Relaxed structures: W2Mo3N5

One point defect at a time was put into W2Mo3N5: N vacancy (next to 6 Mo); Mo vacancy (site 1 of 2); W-on-Mo antisite (site 1 of 2). The perfect cell has 40 atoms. Its lattice was held, and the atoms relaxed.

W2Mo3N5 (P-6m2), relaxed in PBEsol (VASP):
{"group": "P-6m2", "cell": {"a": 2.845, "c": 14.264}, "sites": [["Mo", "1a", 0, 0, 0], ["Mo", "2g", 0, 0, 0.1982], ["N", "1f", "2/3", "1/3", 0.5], ["N", "2i", "2/3", "1/3", 0.0991], ["N", "2i", "2/3", "1/3", 0.3017], ["W", "2g", 0, 0, 0.3989]]}

A neutral N vacancy (next to 6 Mo) in W2Mo3N5 (P-6m2), 40-atom cell, relaxed in PBEsol (VASP):
{"group": "P3m1", "cell": {"a": 5.691, "c": 14.264}, "sites": [["Mo", "1c", "2/3", "1/3", 0.0004], ["Mo", "1c", "2/3", "1/3", 0.1973], ["Mo", "1c", "2/3", "1/3", 0.802], ["Mo", "3d", 0.166, 0.3321, 0.0015], ["Mo", "3d", 0.1661, 0.3321, 0.1977], ["Mo", "3d", 0.1667, 0.3335, 0.8024], ["N", "1a", 0, 0, 0.2947], ["N", "1a", 0, 0, 0.498], ["N", "1a", 0, 0, 0.7002], ["N", "1a", 0, 0, 0.9077], ["N", "3d", 0.0006, 0.5003, 0.6984], ["N", "3d", 0.0007, 0.5003, 0.4988], ["N", "3d", 0.0034, 0.5017, 0.1], ["N", "3d", 0.5015, 0.0029, 0.9017], ["N", "3d", 0.5016, 0.0031, 0.3009], ["W", "1c", "2/3", "1/3", 0.3985], ["W", "1c", "2/3", "1/3", 0.6009], ["W", "3d", 0.1668, 0.3335, 0.601], ["W", "3d", 0.1668, 0.3336, 0.3979]]}

A neutral Mo vacancy (site 1 of 2) in W2Mo3N5 (P-6m2), 40-atom cell, relaxed in PBEsol (VASP):
{"group": "P-6m2", "cell": {"a": 5.691, "c": 14.264}, "sites": [["Mo", "2g", 0, 0, 0.1893], ["Mo", "3j", 0.0001, 0.5001, 0], ["Mo", "6n", 0.5027, 0.0055, 0.1974], ["N", "1d", "1/3", "2/3", 0.5], ["N", "2h", "1/3", "2/3", 0.0937], ["N", "2h", "1/3", "2/3", 0.2974], ["N", "3k", 0.3345, 0.1673, 0.5], ["N", "6n", 0.3319, 0.1659, 0.2992], ["N", "6n", 0.3369, 0.1684, 0.1008], ["W", "2g", 0, 0, 0.3965], ["W", "6n", 0.5012, 0.0024, 0.3981]]}

A neutral W-on-Mo antisite (site 1 of 2) in W2Mo3N5 (P-6m2), 40-atom cell, relaxed in PBEsol (VASP):
{"group": "P-6m2", "cell": {"a": 5.691, "c": 14.264}, "sites": [["Mo", "2g", 0, 0, 0.1993], ["Mo", "3j", 0.0006, 0.5003, 0], ["Mo", "6n", 0.0021, 0.5011, 0.1983], ["N", "1d", "1/3", "2/3", 0.5], ["N", "2h", "1/3", "2/3", 0.0997], ["N", "2h", "1/3", "2/3", 0.3019], ["N", "3k", 0.3328, 0.1664, 0.5], ["N", "6n", 0.331, 0.1655, 0.0982], ["N", "6n", 0.3341, 0.1671, 0.3019], ["W", "1a", 0, 0, 0], ["W", "2g", 0, 0, 0.3988], ["W", "6n", 0.0003, 0.5001, 0.3991]]}
